Magnetic moments of Rb2Mn2Sb2O7 (Imm2)

The starting structure is that of Cs2Al2As2O7 (Imm2), with Al replaced by Mn, Cs replaced by Rb, and As replaced by Sb.

Method
VASP relaxed the atoms and the lattice in PBE+U, with PBE PAW potentials (O, Mn_pv, Rb_sv, Sb), a 520 eV cutoff, Gaussian smearing of 0.05 eV, U = 3.9 eV on Mn d and 4×4×4 k-points along the computed cell's own vectors. r2SCAN was run once at that geometry, with no U, from the same starting spins. The spins are collinear and spin–orbit coupling is left out, so no moment has an orbital part. An atom's moment is the part within a sphere round it, so the atoms' moments needn't add up to the cell's. In a test, such moments on V to Ni lay typically 0.2 to 0.4 μB from measured ordered moments. In a test, a search of spin orders like the one below ended with antiparallel spins for three in four known antiferromagnets, and with parallel ones for seven in eight ferromagnets.

Computing times, on virtual CPUs of a shared Intel Xeon server
Method | k-points | Work | Runs | Total CPU time
PBE+U (VASP) | 4×4×4 | 1 cell of 13 atoms, relaxed | 8 | 4.7 h
r2SCAN (VASP) | 4×4×4 | 1 cell of 13 atoms, fixed geometry | 1 | 51 min
A total includes any relaxation, mostly from another method's geometry, and further runs for band edges, spin states, other properties or references, whose cells and meshes can differ.

A machine-learned potential finds that the relaxed structure, once disturbed, distorts and gains about 25 meV per atom or more. The PBE+U formation energy is against the pure elements, each relaxed by the same method but with no U on Mn. It includes the fitted corrections of Wang et al. (2021) that the Materials Project uses: −0.687 eV for each O and −1.668 eV for each Mn. In a test on known compounds, such values lay typically 0.05 eV per atom from measured enthalpies, and over 0.18 in one case of ten. It doesn't show whether the crystal is stable against other compounds.

Structure
The crystal is orthorhombic (Imm2). Its 13-atom cell in POSCAR format:
Rb2Mn2Sb2O7
1.0
-2.9752 4.9394 5.0309
2.9752 -4.9394 5.0309
2.9752 4.9394 -5.0309
O Mn Rb Sb
7 2 2 2
Direct
0.2819 0.7435 0.0347
0.9981 0.9981 0
0.0977 0.2509 0.8468
0.2819 0.2472 0.5384
0.7089 0.2472 0.9653
0.7089 0.7435 0.4616
0.4042 0.2509 0.1532
0.8903 0.0651 0.8252
0.2399 0.0651 0.1748
0.6381 0.6381 0
0.3362 0.8362 0.5
0.0992 0.3917 0.7075
0.6842 0.3917 0.2925

Spin moments in μB, in the same order of atoms:
PBE+U: 0.00 −0.20 −0.03 0.00 0.00 0.00 −0.03 3.94 3.94 0.00 0.00 0.01 0.01
r2SCAN: 0.04 −0.12 0.02 0.04 0.04 0.04 0.02 3.74 3.74 0.00 0.00 0.02 0.02

Results
Net spin moment of the 13-atom cell: PBE+U gives 8.00 μB, r2SCAN gives 8.00 μB
Formation energy: PBE+U gives −1.793 eV/atom
Volume: PBE+U gives 22.75 Å³ per atom

In PBE+U the state given has parallel spins, and a gap at the computed k-points. Its spins started with sizes of 5 μB on Mn. The crystal was first relaxed from a start with parallel spins, and two other patterns of signs were then tried at that geometry. The first state is the one given. The nearest other had antiparallel spins that cancel, and lay 13 meV per atom of Mn above it. An order that wasn't tried may lie lower. The relaxation kept the symmetry of the atoms and their starting spins. Any distortions of under 0.02 Å were then averaged out.